Relaxed structures: ScBiSb2Se6

One point defect at a time was put into a sheet of ScBiSb2Se6: Se vacancy (site 6 of 6); Sb vacancy (6-fold site); Sb vacancy (3-fold site). The perfect cell has 20 atoms. Its lattice was held, and the atoms relaxed.

A sheet of ScBiSb2Se6, relaxed in r2SCAN:
20
Lattice="4.006 7.121 0 -8.0119 0 0 0 0 19.884" pbc="T T F"
Se -4.006 2.573 6.553
Se 0 2.573 6.553
Se -2.003 5.86 6.67
Se 2.003 5.86 6.67
Bi -6.009 1.195 7.912
Bi -2.003 1.195 7.912
Sc -4.006 4.825 8.146
Sc 0 4.825 8.146
Se -2.003 3.735 9.814
Se 2.003 3.735 9.814
Se -4.006 6.953 9.891
Se 0 6.953 9.891
Sb -2.003 5.822 11.657
Sb 2.003 5.822 11.657
Sb -4.006 2.348 11.935
Sb 0 2.348 11.935
Se -4.006 4.648 13.29
Se 0 4.648 13.29
Se -6.009 1.206 13.358
Se -2.003 1.206 13.358

A sheet of ScBiSb2Se6, relaxed in PBEsol:
20
Lattice="3.9715 6.9771 0 -7.943 0 0 0 0 19.884" pbc="T T F"
Se -3.972 2.536 6.551
Se 0 2.536 6.551
Se -1.986 5.681 6.707
Se 1.986 5.681 6.707
Bi -5.957 1.174 7.94
Bi -1.986 1.174 7.94
Sc -3.972 4.699 8.17
Sc 0 4.699 8.17
Se -1.986 3.608 9.833
Se 1.986 3.608 9.833
Se -3.972 6.845 9.901
Se 0 6.845 9.901
Sb -1.986 5.765 11.716
Sb 1.986 5.765 11.716
Sb -3.972 2.318 11.811
Sb 0 2.318 11.811
Se -5.957 1.159 13.294
Se -1.986 1.159 13.294
Se -3.972 4.588 13.303
Se 0 4.588 13.303

A neutral Se vacancy (site 6 of 6) in a sheet of ScBiSb2Se6, 20-atom cell, relaxed in r2SCAN:
19
Lattice="4.006 7.121 0 -8.0119 0 0 0 0 19.884" pbc="T T F"
Se -3.988 2.581 6.586
Se -0.018 2.581 6.586
Se 2.003 5.809 6.668
Se -2.003 5.863 6.663
Bi -2.003 1.118 7.924
Bi -6.009 1.241 7.952
Sc -3.954 4.841 8.121
Sc -0.052 4.841 8.121
Se 2.003 3.636 9.865
Se -2.003 3.752 9.858
Se -4.01 6.939 9.862
Se 0.004 6.939 9.862
Sb -2.003 5.666 11.617
Sb 2.003 6.133 11.814
Sb -4.393 2.414 11.894
Sb 0.387 2.414 11.894
Se -2.003 1.159 13.277
Se -4.019 4.608 13.25
Se 0.013 4.608 13.25

A neutral Se vacancy (site 6 of 6) in a sheet of ScBiSb2Se6, 20-atom cell, relaxed in PBEsol:
19
Lattice="3.9715 6.9771 0 -7.943 0 0 0 0 19.884" pbc="T T F"
Se -3.969 2.563 6.566
Se -0.003 2.563 6.566
Se -1.986 5.691 6.704
Se 1.986 5.687 6.703
Bi -1.986 1.172 7.941
Bi -5.957 1.201 7.953
Sc -3.955 4.725 8.164
Sc -0.017 4.725 8.164
Se 1.986 3.598 9.847
Se -1.986 3.635 9.902
Se -3.972 6.852 9.885
Se 0.001 6.852 9.885
Sb -1.986 5.692 11.633
Sb -4.18 2.275 11.821
Sb 0.209 2.275 11.821
Sb 1.986 5.834 11.789
Se -1.986 1.184 13.228
Se -3.978 4.532 13.244
Se 0.007 4.532 13.244

A neutral Sb vacancy (6-fold site) in a sheet of ScBiSb2Se6, 20-atom cell, relaxed in r2SCAN:
19
Lattice="4.006 7.121 0 -8.0119 0 0 0 0 19.884" pbc="T T F"
Se -3.989 2.507 6.639
Se -0.017 2.507 6.639
Se 2.003 5.885 6.7
Se -2.003 5.753 6.755
Bi -2.003 1.184 7.989
Bi -6.009 1.115 8.171
Sc -4.055 4.769 8.159
Sc 0.049 4.769 8.159
Se 2.003 3.624 9.706
Se -2.003 3.751 9.897
Se -3.962 6.894 9.936
Se -0.044 6.894 9.936
Sb -2.003 5.865 11.688
Sb -3.925 2.454 11.881
Sb -0.081 2.454 11.881
Se -4.007 4.793 13.06
Se 0.001 4.793 13.06
Se -6.009 1.155 13.223
Se -2.003 1.294 13.23

A neutral Sb vacancy (6-fold site) in a sheet of ScBiSb2Se6, 20-atom cell, relaxed in PBEsol:
19
Lattice="3.9715 6.9771 0 -7.943 0 0 0 0 19.884" pbc="T T F"
Se -3.961 2.53 6.652
Se -0.011 2.53 6.652
Se 1.986 5.711 6.719
Se -1.986 5.615 6.77
Bi -1.986 1.156 8.038
Bi -5.957 1.12 8.162
Sc -4.021 4.698 8.197
Sc 0.049 4.698 8.197
Se 1.986 3.55 9.782
Se -1.986 3.653 9.889
Se -3.962 6.82 9.904
Se -0.01 6.82 9.904
Sb -3.899 2.369 11.8
Sb -0.073 2.369 11.8
Sb -1.986 5.734 11.776
Se -1.986 1.129 13.104
Se -4.025 4.652 13.073
Se 0.053 4.652 13.073
Se -5.957 1.191 13.215

A neutral Sb vacancy (3-fold site) in a sheet of ScBiSb2Se6, 20-atom cell, relaxed in r2SCAN:
19
Lattice="4.006 7.121 0 -8.0119 0 0 0 0 19.884" pbc="T T F"
Se -4.006 2.621 6.638
Se 0 2.566 6.606
Se -1.971 5.979 6.706
Se 1.971 5.979 6.706
Bi -6.023 1.273 8.044
Bi -1.989 1.273 8.044
Sc 0 4.803 8.145
Sc -4.006 4.901 8.152
Se -2.029 3.84 9.765
Se 2.029 3.84 9.765
Se -4.006 6.962 9.928
Se 0 6.879 10.004
Sb -1.952 5.841 11.766
Sb 1.952 5.841 11.766
Sb -4.006 2.142 11.936
Se 0 4.607 13.04
Se -6.019 1.016 13.141
Se -1.993 1.016 13.141
Se -4.006 4.589 13.257

A neutral Sb vacancy (3-fold site) in a sheet of ScBiSb2Se6, 20-atom cell, relaxed in PBEsol:
19
Lattice="3.9715 6.9771 0 -7.943 0 0 0 0 19.884" pbc="T T F"
Se 0 2.51 6.62
Se -3.972 2.551 6.619
Se -1.933 5.774 6.724
Se 1.933 5.774 6.724
Bi -5.967 1.222 8.074
Bi -1.976 1.222 8.074
Sc -3.972 4.764 8.143
Sc 0 4.665 8.19
Se -2.051 3.713 9.775
Se 2.051 3.713 9.775
Se -3.972 6.82 9.899
Se 0 6.762 9.987
Sb -3.972 2.183 11.837
Sb -1.941 5.767 11.8
Sb 1.941 5.767 11.8
Se 0 4.482 13.049
Se -5.998 1.113 13.097
Se -1.945 1.113 13.097
Se -3.972 4.518 13.268
